Relaxed structures: ScO2

Biaxial strain was applied to ScO2 in the (001) plane. Positive strain is tensile. The atoms and the rest of the lattice relaxed, so that the only stress is the imposed one.

ScO2 (C2/m), relaxed in HSE06:
{"group": "C2/m", "cell": {"a": 6.552, "b": 3.364, "c": 5.742, "beta": 95.73}, "sites": [["O", "4i", 0.0976, 0.5, 0.4556], ["O", "4i", 0.143, 0, 0.8543], ["Sc", "4i", 0.1785, 0, 0.2254]]}

ScO2 (C2/m), relaxed in PBEsol:
{"group": "C2/m", "cell": {"a": 6.547, "b": 3.355, "c": 5.702, "beta": 95.78}, "sites": [["O", "4i", 0.0989, 0.5, 0.4547], ["O", "4i", 0.1425, 0, 0.8528], ["Sc", "4i", 0.1779, 0, 0.2251]]}

ScO2 (C2/m), relaxed in r2SCAN+D3(BJ):
{"group": "C2/m", "cell": {"a": 6.555, "b": 3.356, "c": 5.726, "beta": 95.82}, "sites": [["O", "4i", 0.0988, 0.5, 0.4547], ["O", "4i", 0.1424, 0, 0.8533], ["Sc", "4i", 0.1783, 0, 0.2255]]}

ScO2 (C2/m), relaxed in HSE12:
{"group": "C2/m", "cell": {"a": 6.541, "b": 3.357, "c": 5.732, "beta": 95.74}, "sites": [["O", "4i", 0.0973, 0.5, 0.4557], ["O", "4i", 0.143, 0, 0.8543], ["Sc", "4i", 0.1786, 0, 0.2256]]}

ScO2 (C2/m), -2.4% biaxial strain in the (001) plane, relaxed in HSE06:
{"group": "C2/m", "cell": {"a": 6.395, "b": 3.283, "c": 5.878, "beta": 95.74}, "sites": [["O", "4i", 0.0997, 0.5, 0.4572], ["O", "4i", 0.1421, 0, 0.8553], ["Sc", "4i", 0.1801, 0, 0.2266]]}

ScO2 (C2/m), -2.4% biaxial strain in the (001) plane, relaxed in PBEsol:
{"group": "C2/m", "cell": {"a": 6.39, "b": 3.274, "c": 5.844, "beta": 95.82}, "sites": [["O", "4i", 0.1011, 0.5, 0.4569], ["O", "4i", 0.1416, 0, 0.8544], ["Sc", "4i", 0.1796, 0, 0.226]]}

ScO2 (C2/m), -2.4% biaxial strain in the (001) plane, relaxed in r2SCAN:
{"group": "C2/m", "cell": {"a": 6.411, "b": 3.287, "c": 5.885, "beta": 95.83}, "sites": [["O", "4i", 0.1009, 0.5, 0.4567], ["O", "4i", 0.1417, 0, 0.8548], ["Sc", "4i", 0.1801, 0, 0.2265]]}

ScO2 (C2/m), -2.4% biaxial strain in the (001) plane, relaxed in r2SCAN+D3(BJ):
{"group": "C2/m", "cell": {"a": 6.398, "b": 3.276, "c": 5.864, "beta": 95.86}, "sites": [["O", "4i", 0.1009, 0.5, 0.4566], ["O", "4i", 0.1415, 0, 0.8547], ["Sc", "4i", 0.18, 0, 0.2264]]}

ScO2 (C2/m), -2.4% biaxial strain in the (001) plane, relaxed in HSE12:
{"group": "C2/m", "cell": {"a": 6.384, "b": 3.276, "c": 5.867, "beta": 95.75}, "sites": [["O", "4i", 0.0993, 0.5, 0.4572], ["O", "4i", 0.1421, 0, 0.8553], ["Sc", "4i", 0.1801, 0, 0.2268]]}

ScO2 (C2/m), -1.2% biaxial strain in the (001) plane, relaxed in HSE06:
{"group": "C2/m", "cell": {"a": 6.474, "b": 3.323, "c": 5.809, "beta": 95.74}, "sites": [["O", "4i", 0.0986, 0.5, 0.4565], ["O", "4i", 0.1426, 0, 0.8548], ["Sc", "4i", 0.1793, 0, 0.2259]]}

ScO2 (C2/m), -1.2% biaxial strain in the (001) plane, relaxed in PBEsol:
{"group": "C2/m", "cell": {"a": 6.469, "b": 3.315, "c": 5.772, "beta": 95.81}, "sites": [["O", "4i", 0.1, 0.5, 0.4559], ["O", "4i", 0.1421, 0, 0.8536], ["Sc", "4i", 0.1787, 0, 0.2254]]}

ScO2 (C2/m), -1.2% biaxial strain in the (001) plane, relaxed in r2SCAN:
{"group": "C2/m", "cell": {"a": 6.49, "b": 3.328, "c": 5.814, "beta": 95.82}, "sites": [["O", "4i", 0.0999, 0.5, 0.4558], ["O", "4i", 0.1422, 0, 0.8542], ["Sc", "4i", 0.1792, 0, 0.2258]]}

ScO2 (C2/m), -1.2% biaxial strain in the (001) plane, relaxed in r2SCAN+D3(BJ):
{"group": "C2/m", "cell": {"a": 6.476, "b": 3.316, "c": 5.794, "beta": 95.84}, "sites": [["O", "4i", 0.0999, 0.5, 0.4557], ["O", "4i", 0.142, 0, 0.854], ["Sc", "4i", 0.1792, 0, 0.2258]]}

ScO2 (C2/m), -1.2% biaxial strain in the (001) plane, relaxed in HSE12:
{"group": "C2/m", "cell": {"a": 6.462, "b": 3.316, "c": 5.799, "beta": 95.75}, "sites": [["O", "4i", 0.0983, 0.5, 0.4565], ["O", "4i", 0.1425, 0, 0.8548], ["Sc", "4i", 0.1794, 0, 0.2261]]}

ScO2 (C2/m), +1.2% biaxial strain in the (001) plane, relaxed in HSE06:
{"group": "C2/m", "cell": {"a": 6.631, "b": 3.404, "c": 5.675, "beta": 95.71}, "sites": [["O", "4i", 0.0965, 0.5, 0.4546], ["O", "4i", 0.1434, 0, 0.8538], ["Sc", "4i", 0.1777, 0, 0.2251]]}

ScO2 (C2/m), +1.2% biaxial strain in the (001) plane, relaxed in PBEsol:
{"group": "C2/m", "cell": {"a": 6.626, "b": 3.395, "c": 5.632, "beta": 95.75}, "sites": [["O", "4i", 0.0977, 0.5, 0.4534], ["O", "4i", 0.143, 0, 0.852], ["Sc", "4i", 0.177, 0, 0.2249]]}

ScO2 (C2/m), +1.2% biaxial strain in the (001) plane, relaxed in r2SCAN:
{"group": "C2/m", "cell": {"a": 6.648, "b": 3.408, "c": 5.677, "beta": 95.77}, "sites": [["O", "4i", 0.0977, 0.5, 0.4537], ["O", "4i", 0.143, 0, 0.8529], ["Sc", "4i", 0.1775, 0, 0.2252]]}

ScO2 (C2/m), +1.2% biaxial strain in the (001) plane, relaxed in r2SCAN+D3(BJ):
{"group": "C2/m", "cell": {"a": 6.633, "b": 3.396, "c": 5.657, "beta": 95.79}, "sites": [["O", "4i", 0.0977, 0.5, 0.4535], ["O", "4i", 0.1428, 0, 0.8525], ["Sc", "4i", 0.1775, 0, 0.2253]]}

ScO2 (C2/m), +1.2% biaxial strain in the (001) plane, relaxed in HSE12:
{"group": "C2/m", "cell": {"a": 6.619, "b": 3.397, "c": 5.667, "beta": 95.73}, "sites": [["O", "4i", 0.0962, 0.5, 0.4547], ["O", "4i", 0.1434, 0, 0.8537], ["Sc", "4i", 0.1778, 0, 0.2254]]}

ScO2 (C2/m), +2.4% biaxial strain in the (001) plane, relaxed in HSE06:
{"group": "C2/m", "cell": {"a": 6.71, "b": 3.444, "c": 5.609, "beta": 95.69}, "sites": [["O", "4i", 0.0954, 0.5, 0.4535], ["O", "4i", 0.1438, 0, 0.8532], ["Sc", "4i", 0.1769, 0, 0.225]]}

ScO2 (C2/m), +2.4% biaxial strain in the (001) plane, relaxed in PBEsol:
{"group": "C2/m", "cell": {"a": 6.704, "b": 3.435, "c": 5.562, "beta": 95.71}, "sites": [["O", "4i", 0.0966, 0.5, 0.452], ["O", "4i", 0.1434, 0, 0.8511], ["Sc", "4i", 0.1761, 0, 0.2251]]}

ScO2 (C2/m), +2.4% biaxial strain in the (001) plane, relaxed in r2SCAN:
{"group": "C2/m", "cell": {"a": 6.727, "b": 3.449, "c": 5.608, "beta": 95.74}, "sites": [["O", "4i", 0.0966, 0.5, 0.4524], ["O", "4i", 0.1434, 0, 0.8522], ["Sc", "4i", 0.1766, 0, 0.2252]]}

ScO2 (C2/m), +2.4% biaxial strain in the (001) plane, relaxed in r2SCAN+D3(BJ):
{"group": "C2/m", "cell": {"a": 6.712, "b": 3.437, "c": 5.588, "beta": 95.76}, "sites": [["O", "4i", 0.0966, 0.5, 0.4522], ["O", "4i", 0.1432, 0, 0.8517], ["Sc", "4i", 0.1766, 0, 0.2253]]}

ScO2 (C2/m), +2.4% biaxial strain in the (001) plane, relaxed in HSE12:
{"group": "C2/m", "cell": {"a": 6.698, "b": 3.437, "c": 5.601, "beta": 95.71}, "sites": [["O", "4i", 0.0951, 0.5, 0.4536], ["O", "4i", 0.1438, 0, 0.8531], ["Sc", "4i", 0.1771, 0, 0.2253]]}

ScO2 (C2/m), +2.4% biaxial strain in the (001) plane, other dimensions held, relaxed in HSE06:
{"group": "C2/m", "cell": {"a": 6.71, "b": 3.444, "c": 5.743, "beta": 95.86}, "sites": [["O", "4i", 0.0962, 0.5, 0.4557], ["O", "4i", 0.144, 0, 0.8553], ["Sc", "4i", 0.1783, 0, 0.2243]]}

ScO2 (C2/m), +2.4% biaxial strain in the (001) plane, other dimensions held, relaxed in PBEsol:
{"group": "C2/m", "cell": {"a": 6.704, "b": 3.435, "c": 5.703, "beta": 95.92}, "sites": [["O", "4i", 0.0975, 0.5, 0.4546], ["O", "4i", 0.1435, 0, 0.8536], ["Sc", "4i", 0.1774, 0, 0.2242]]}

ScO2 (C2/m), +2.4% biaxial strain in the (001) plane, other dimensions held, relaxed in r2SCAN:
{"group": "C2/m", "cell": {"a": 6.727, "b": 3.449, "c": 5.747, "beta": 95.93}, "sites": [["O", "4i", 0.0975, 0.5, 0.4547], ["O", "4i", 0.1436, 0, 0.8544], ["Sc", "4i", 0.178, 0, 0.2245]]}

ScO2 (C2/m), +2.4% biaxial strain in the (001) plane, other dimensions held, relaxed in r2SCAN+D3(BJ):
{"group": "C2/m", "cell": {"a": 6.712, "b": 3.437, "c": 5.727, "beta": 95.96}, "sites": [["O", "4i", 0.0975, 0.5, 0.4545], ["O", "4i", 0.1434, 0, 0.854], ["Sc", "4i", 0.1779, 0, 0.2246]]}

ScO2 (C2/m), +2.4% biaxial strain in the (001) plane, other dimensions held, relaxed in HSE12:
{"group": "C2/m", "cell": {"a": 6.698, "b": 3.437, "c": 5.733, "beta": 95.87}, "sites": [["O", "4i", 0.0959, 0.5, 0.4558], ["O", "4i", 0.144, 0, 0.8552], ["Sc", "4i", 0.1784, 0, 0.2246]]}
